Relaxed structures: Sc4Se3S

In Sc4Se3S, one Se atom in 12 (site 2 of 2) was replaced by B, P or Cl. All runs used one cell of 32 atoms, in which the atoms and the lattice relaxed.

Sc4Se3S (Cmmm), relaxed in r2SCAN:
{"group": "Cmmm", "cell": {"a": 7.665, "b": 10.82, "c": 3.806}, "sites": [["S", "2d", 0, 0, 0.5], ["Sc", "4g", 0.2251, 0, 0], ["Sc", "4j", 0, 0.2345, 0.5], ["Se", "2c", 0, 0.5, 0.5], ["Se", "4e", 0.25, 0.25, 0]]}

Sc4Se3S (Cmmm), relaxed in PBEsol:
{"group": "Cmmm", "cell": {"a": 7.583, "b": 10.691, "c": 3.756}, "sites": [["S", "2d", 0, 0, 0.5], ["Sc", "4g", 0.2257, 0, 0], ["Sc", "4j", 0, 0.235, 0.5], ["Se", "2c", 0, 0.5, 0.5], ["Se", "4e", 0.25, 0.25, 0]]}

Sc4Se3S (Cmmm), relaxed in HSE06:
{"group": "Cmmm", "cell": {"a": 7.636, "b": 10.787, "c": 3.792}, "sites": [["S", "2d", 0, 0, 0.5], ["Sc", "4g", 0.2225, 0, 0], ["Sc", "4j", 0, 0.2326, 0.5], ["Se", "2c", 0, 0.5, 0.5], ["Se", "4e", 0.25, 0.25, 0]]}

B substituting for Se (site 2 of 2) in Sc4Se3S (Cmmm), 1 in 12, relaxed in r2SCAN:
{"group": "C2/m", "cell": {"a": 13.112, "b": 15.168, "c": 7.627, "beta": 124.94}, "sites": [["B", "2a", 0, 0, 0], ["S", "8j", 0.248, 0.1247, 0.9994], ["Sc", "4i", 0.2228, 0, 0.2123], ["Sc", "4i", 0.249, 0.5, 0.223], ["Sc", "8j", 0.0062, 0.1114, 0.7861], ["Sc", "8j", 0.0123, 0.3754, 0.758], ["Sc", "8j", 0.2487, 0.2533, 0.7688], ["Se", "2b", 0, 0.5, 0], ["Se", "2c", 0, 0, 0.5], ["Se", "2d", 0, 0.5, 0.5], ["Se", "4g", 0, 0.2518, 0], ["Se", "4h", 0, 0.2429, 0.5], ["Se", "8j", 0.2478, 0.3748, 0.4945]]}

B substituting for Se (site 2 of 2) in Sc4Se3S (Cmmm), 1 in 12, relaxed in PBEsol:
{"group": "C2/m", "cell": {"a": 12.951, "b": 14.969, "c": 7.539, "beta": 124.93}, "sites": [["B", "2a", 0, 0, 0], ["S", "8j", 0.2474, 0.1244, 0.9989], ["Sc", "4i", 0.2251, 0, 0.2145], ["Sc", "4i", 0.2492, 0.5, 0.2246], ["Sc", "8j", 0.006, 0.1123, 0.7842], ["Sc", "8j", 0.0129, 0.3749, 0.7581], ["Sc", "8j", 0.249, 0.2527, 0.7698], ["Se", "2b", 0, 0.5, 0], ["Se", "2c", 0, 0, 0.5], ["Se", "2d", 0, 0.5, 0.5], ["Se", "4g", 0, 0.2518, 0], ["Se", "4h", 0, 0.2417, 0.5], ["Se", "8j", 0.2475, 0.3746, 0.4944]]}

B substituting for Se (site 2 of 2) in Sc4Se3S (Cmmm), 1 in 12, relaxed in HSE06:
{"group": "C2/m", "cell": {"a": 13.06, "b": 15.102, "c": 7.612, "beta": 124.96}, "sites": [["B", "2a", 0, 0, 0], ["S", "8j", 0.2472, 0.1247, 0.9981], ["Sc", "4i", 0.2226, 0, 0.2116], ["Sc", "4i", 0.2486, 0.5, 0.2195], ["Sc", "8j", 0.0065, 0.1114, 0.7875], ["Sc", "8j", 0.0143, 0.3753, 0.7591], ["Sc", "8j", 0.2486, 0.2545, 0.7703], ["Se", "2b", 0, 0.5, 0], ["Se", "2c", 0, 0, 0.5], ["Se", "2d", 0, 0.5, 0.5], ["Se", "4g", 0, 0.2526, 0], ["Se", "4h", 0, 0.2422, 0.5], ["Se", "8j", 0.2471, 0.3747, 0.4927]]}

P substituting for Se (site 2 of 2) in Sc4Se3S (Cmmm), 1 in 12, relaxed in r2SCAN:
{"group": "C2/m", "cell": {"a": 13.191, "b": 15.221, "c": 7.647, "beta": 125.11}, "sites": [["P", "2a", 0, 0, 0], ["S", "8j", 0.2489, 0.1248, 0.9996], ["Sc", "4i", 0.2386, 0, 0.2208], ["Sc", "4i", 0.2484, 0.5, 0.2232], ["Sc", "8j", 0.0105, 0.1194, 0.775], ["Sc", "8j", 0.0139, 0.3752, 0.7627], ["Sc", "8j", 0.2495, 0.2512, 0.7731], ["Se", "2b", 0, 0.5, 0], ["Se", "2c", 0, 0, 0.5], ["Se", "2d", 0, 0.5, 0.5], ["Se", "4g", 0, 0.2514, 0], ["Se", "4h", 0, 0.2465, 0.5], ["Se", "8j", 0.2484, 0.3746, 0.4965]]}

P substituting for Se (site 2 of 2) in Sc4Se3S (Cmmm), 1 in 12, relaxed in PBEsol:
{"group": "C2/m", "cell": {"a": 13.034, "b": 15.02, "c": 7.564, "beta": 125.11}, "sites": [["P", "2a", 0, 0, 0], ["S", "8j", 0.2486, 0.1246, 0.9994], ["Sc", "4i", 0.24, 0, 0.2223], ["Sc", "4i", 0.2488, 0.5, 0.2245], ["Sc", "8j", 0.0104, 0.12, 0.7736], ["Sc", "8j", 0.014, 0.3751, 0.7625], ["Sc", "8j", 0.2497, 0.251, 0.7732], ["Se", "2b", 0, 0.5, 0], ["Se", "2c", 0, 0, 0.5], ["Se", "2d", 0, 0.5, 0.5], ["Se", "4g", 0, 0.2513, 0], ["Se", "4h", 0, 0.2464, 0.5], ["Se", "8j", 0.2484, 0.3745, 0.4966]]}

P substituting for Se (site 2 of 2) in Sc4Se3S (Cmmm), 1 in 12, relaxed in HSE06:
{"group": "C2/m", "cell": {"a": 13.137, "b": 15.162, "c": 7.622, "beta": 125.07}, "sites": [["P", "2a", 0, 0, 0], ["S", "8j", 0.2485, 0.1247, 0.9991], ["Sc", "4i", 0.2383, 0, 0.2185], ["Sc", "4i", 0.2478, 0.5, 0.22], ["Sc", "8j", 0.0116, 0.1197, 0.7769], ["Sc", "8j", 0.016, 0.375, 0.7651], ["Sc", "8j", 0.2496, 0.2515, 0.7759], ["Se", "2b", 0, 0.5, 0], ["Se", "2c", 0, 0, 0.5], ["Se", "2d", 0, 0.5, 0.5], ["Se", "4g", 0, 0.2517, 0], ["Se", "4h", 0, 0.2463, 0.5], ["Se", "8j", 0.2481, 0.3745, 0.496]]}

Cl substituting for Se (site 2 of 2) in Sc4Se3S (Cmmm), 1 in 12, relaxed in r2SCAN:
{"group": "C2/m", "cell": {"a": 13.222, "b": 15.198, "c": 7.666, "beta": 125.19}, "sites": [["Cl", "2c", 0, 0, 0.5], ["S", "8j", 0.2498, 0.3747, 0], ["Sc", "4i", 0.2448, 0.5, 0.2161], ["Sc", "4i", 0.2488, 0, 0.2229], ["Sc", "8j", 0.0159, 0.3748, 0.7646], ["Sc", "8j", 0.0171, 0.1279, 0.7784], ["Sc", "8j", 0.2497, 0.2488, 0.2246], ["Se", "2a", 0, 0, 0], ["Se", "2b", 0, 0.5, 0], ["Se", "2d", 0, 0.5, 0.5], ["Se", "4g", 0, 0.2526, 0], ["Se", "4h", 0, 0.2474, 0.5], ["Se", "8j", 0.2472, 0.1239, 0.4998]]}

Cl substituting for Se (site 2 of 2) in Sc4Se3S (Cmmm), 1 in 12, relaxed in PBEsol:
{"group": "C2/m", "cell": {"a": 13.06, "b": 14.991, "c": 7.583, "beta": 125.18}, "sites": [["Cl", "2d", 0, 0.5, 0.5], ["S", "8j", 0.2493, 0.1253, 0.9995], ["Sc", "4i", 0.2464, 0, 0.2187], ["Sc", "4i", 0.2491, 0.5, 0.2236], ["Sc", "8j", 0.0148, 0.1253, 0.7635], ["Sc", "8j", 0.017, 0.3732, 0.7753], ["Sc", "8j", 0.2499, 0.2509, 0.2257], ["Se", "2a", 0, 0, 0], ["Se", "2b", 0, 0.5, 0], ["Se", "2c", 0, 0, 0.5], ["Se", "4g", 0, 0.2484, 0], ["Se", "4h", 0, 0.2525, 0.5], ["Se", "8j", 0.2475, 0.3761, 0.4998]]}

Cl substituting for Se (site 2 of 2) in Sc4Se3S (Cmmm), 1 in 12, relaxed in HSE06:
{"group": "C2/m", "cell": {"a": 13.203, "b": 15.122, "c": 7.653, "beta": 125.3}, "sites": [["Cl", "2d", 0, 0.5, 0.5], ["S", "8j", 0.2495, 0.1254, 0.0001], ["Sc", "4i", 0.2444, 0, 0.213], ["Sc", "4i", 0.2483, 0.5, 0.2202], ["Sc", "8j", 0.0177, 0.1251, 0.7666], ["Sc", "8j", 0.0193, 0.3722, 0.782], ["Sc", "8j", 0.2493, 0.2518, 0.2222], ["Se", "2a", 0, 0, 0], ["Se", "2b", 0, 0.5, 0], ["Se", "2c", 0, 0, 0.5], ["Se", "4g", 0, 0.2469, 0], ["Se", "4h", 0, 0.2531, 0.5], ["Se", "8j", 0.247, 0.3763, 0.4999]]}
